Ta2NbSi6 (C222)

Ta2NbSi6 was modelled from TaGe2 (P6222) by replacing Ge by Si, then replacing 33.3% of the Ta by Nb in an ordered pattern.

How was it computed?
The geometry is from PBE (GPAW, 450 eV cutoff) under symmetry constraints. Values from the machine-learned potential PET-OMat-S follow a separate relaxation.

Computing times, on virtual CPUs of a shared server
Method | k-points | One run
PBE (GPAW) | 7×7×5 | 2 min on 2 CPUs
revTPSS (VASP) | 7×7×5 | not given
PET-OMat-S | n/a | under 1 s on 1 CPU
One run is the wall time to compute the 9-atom cell from scratch, at fixed geometry with those k-points, plus any analysis of its bands, orbitals and charges, which differs between methods.

The density of states is a broadened average over interpolated bands, and can be 20% or more from the value at the Fermi level itself.

Where are the atoms?
data_Ta2NbSi6
_symmetry_space_group_name_H-M 'C222'
_symmetry_Int_Tables_number 21
_cell_length_a 4.81
_cell_length_b 8.335
_cell_length_c 6.606
_cell_angle_alpha 90
_cell_angle_beta 90
_cell_angle_gamma 90
loop_
_atom_site_label
_atom_site_fract_x
_atom_site_fract_y
_atom_site_fract_z
Si1 0 0.1593 0.5
Si2 0.2391 0.079 0.1673
Nb1 0 0.5 0.5
Ta1 0.25 0.75 0.1655

What does the calculation predict?
Formation energy (eV/atom): PBE gives −0.505, PET-OMat-S gives −0.494
Volume per atom (Å³): PBE gives 14.71, PET-OMat-S gives 14.73
Bulk modulus (GPa): PET-OMat-S gives 178
Density of states within 0.4 eV of E_F (states/eV per atom): PBE gives 0.31

It has no band gap in PBE, and the states at the Fermi level are mainly Ta d and Nb d.

What is known of its stability?
At 0 K, PET-OMat-S finds no imaginary vibration in a supercell of 72 atoms.